Relaxed structures: TiNbAl6

In TiNbAl6, one Al atom in 18 (next to 8 Al, 1 Nb and 3 Ti) was replaced by Zn or Ga. All runs used one cell of 24 atoms, in which the atoms and the lattice relaxed.

TiNbAl6 (C2/m), relaxed in PBEsol (VASP):
{"group": "C2/m", "cell": {"a": 9.39, "b": 3.816, "c": 7.636, "beta": 114.05}, "sites": [["Al", "4i", 0.0012, 0.5, 0.7531], ["Al", "4i", 0.249, 0.5, 0.1246], ["Al", "4i", 0.2496, 0, 0.3746], ["Nb", "2c", 0, 0, 0.5], ["Ti", "2a", 0, 0, 0]]}

Zn substituting for Al (next to 8 Al, 1 Nb and 3 Ti) in TiNbAl6 (C2/m), 1 in 18, relaxed in PBEsol (VASP):
24
Lattice="4.7018 -5.7048 0.0126 -4.7018 -5.7048 -0.0126 3.1069 0 -6.9551" pbc="T T T"
Al 0.356 -7.601 -6.092
Zn 5.056 -5.705 -6.083
Al 0.356 -3.808 -6.092
Al 2.302 -9.527 -5.244
Al 2.362 -5.705 -5.243
Al 2.302 -1.882 -5.244
Al 4.299 -7.583 -4.368
Al 4.299 -3.826 -4.368
Al -0.41 -5.705 -4.344
Nb 1.554 -7.602 -3.481
Nb -3.139 -5.705 -3.468
Nb 1.554 -3.808 -3.481
Al -1.183 -7.624 -2.615
Al 3.523 -5.705 -2.602
Al -1.183 -3.786 -2.615
Al 0.779 -9.505 -1.72
Al 0.797 -5.705 -1.689
Al 0.779 -1.904 -1.72
Al -1.941 -5.705 -0.879
Al 2.735 -7.581 -0.84
Al 2.735 -3.829 -0.84
Ti -0.014 -7.627 -0.002
Ti -4.685 -5.705 -0.021
Ti -0.014 -3.783 -0.002

Ga substituting for Al (next to 8 Al, 1 Nb and 3 Ti) in TiNbAl6 (C2/m), 1 in 18, relaxed in PBEsol (VASP):
24
Lattice="4.692 -5.7186 0.0044 -4.692 -5.7186 -0.0044 3.1126 0 -6.963" pbc="T T T"
Ti 7.803 -5.719 -6.957
Al 0.37 -7.625 -6.1
Ga 5.057 -5.719 -6.099
Al 0.37 -3.812 -6.1
Al 2.343 -9.526 -5.241
Al 2.322 -5.719 -5.246
Al 2.343 -1.911 -5.241
Al 4.293 -7.617 -4.358
Al -0.406 -5.719 -4.357
Al 4.293 -3.82 -4.358
Nb 1.557 -7.624 -3.481
Nb -3.134 -5.719 -3.486
Nb 1.557 -3.813 -3.481
Al -1.178 -7.63 -2.608
Al 3.518 -5.719 -2.605
Al -1.178 -3.808 -2.608
Al 0.78 -9.533 -1.717
Al 0.77 -5.719 -1.726
Al 0.78 -1.904 -1.717
Al 2.741 -7.618 -0.859
Al -1.945 -5.719 -0.87
Al 2.741 -3.819 -0.859
Ti -0.001 -7.627 0
Ti -0.001 -3.81 0
